Computed properties of Cr4Fe (C2/m)

The starting structure is a calculated one from the Alexandria database (agm005545100).

Method
Our DFT code relaxed the cell in PBEsol, with our DFT code's soft PAW datasets, plane waves to 420 eV, Gaussian smearing of 0.1 eV. That geometry also served for the hybrid HSE06 (our DFT code). A copy was also relaxed with the machine-learned potential MACE-MPA-0 and r2SCAN (our DFT code).

Computing times, on virtual CPUs of a shared AMD EPYC server
Method | k-points | One run
PBEsol (our DFT code) | 10×10×15 | 68 s on 2 CPUs
r2SCAN (our DFT code) | 10×10×15 | 72 s on 2 CPUs
TM (VASP) | 10×10×15 | not given
HSE06 (our DFT code) | 10×10×14 | 75 s on 16 CPUs
MACE-MPA-0 | n/a | under 1 s on 1 CPU
PBEsol+DMFT (w2dynamics) | 14×10×10 | not given
One run is the wall time to compute the 5-atom cell from scratch, at fixed geometry with those k-points, plus any analysis of its bands, orbitals and charges, which differs between methods. DMFT's k-points and times are for primitive cells, which can have fewer atoms, and one run covers its bands and all the iterations of its loop.

HSE06 tends to make a metal's bands too wide and its moments too large, so a GGA is often nearer to measurement. The density of states is a broadened average over interpolated bands, and can be 20% or more from the value at the Fermi level itself. The spins were started parallel, and another order may lie lower.

Structure
The crystal is monoclinic (C2/m). Its primitive cell in POSCAR format:
Cr4Fe
1.0
5.812 -1.989 -0.0066
5.812 1.989 -0.0066
-0.3276 0 2.3833
Cr Fe
4 1
Direct
0.1996 0.1996 0.7948
0.8004 0.8004 0.2052
0.3993 0.3993 0.5846
0.6007 0.6007 0.4154
0 0 0

Properties
Property | Method and value
Formation energy (eV/atom) | PBEsol gives 0.051, MACE-MPA-0 gives 0.079
Spin moment per atom (μB) | PBEsol gives 0.35, HSE06 gives 0.54, r2SCAN gives 0.50
Volume per atom (Å³) | PBEsol gives 11.02, MACE-MPA-0 gives 11.76
Bulk modulus (GPa) | PBEsol gives 265, MACE-MPA-0 gives 203
Density of states at E_F (states/eV per atom) | PBEsol gives 0.94, HSE06 gives 0.38, r2SCAN gives 0.65
Shear modulus (GPa) | PBEsol gives 126, MACE-MPA-0 gives 115
Debye temperature from elasticity (K) | PBEsol gives 595, MACE-MPA-0 gives 571

It has no band gap in PBEsol, and the states at the Fermi level are mainly Cr d and Fe d. It has none in HSE06 either. The hybrid HSE12 in our DFT code has no result, as its electronic state failed the program's own checks. Dynamical mean-field theory (PBEsol+DMFT in w2dynamics; U = 4.5 eV and J = 0.7 eV on Cr d; U = 6.6 eV and J = 0.82 eV on Fe d) describes the paramagnet at 600 K. Such results depend on U and J. The paramagnet is a metal whose quasiparticles are damped, so its mass enhancement is rough. It has a mass enhancement of 1.8 and unscreened d moments of up to 1.1 μB.

Stability
At 0 K, PBEsol finds no imaginary vibration at the zone centre. In PBEsol it is unstable against its elements.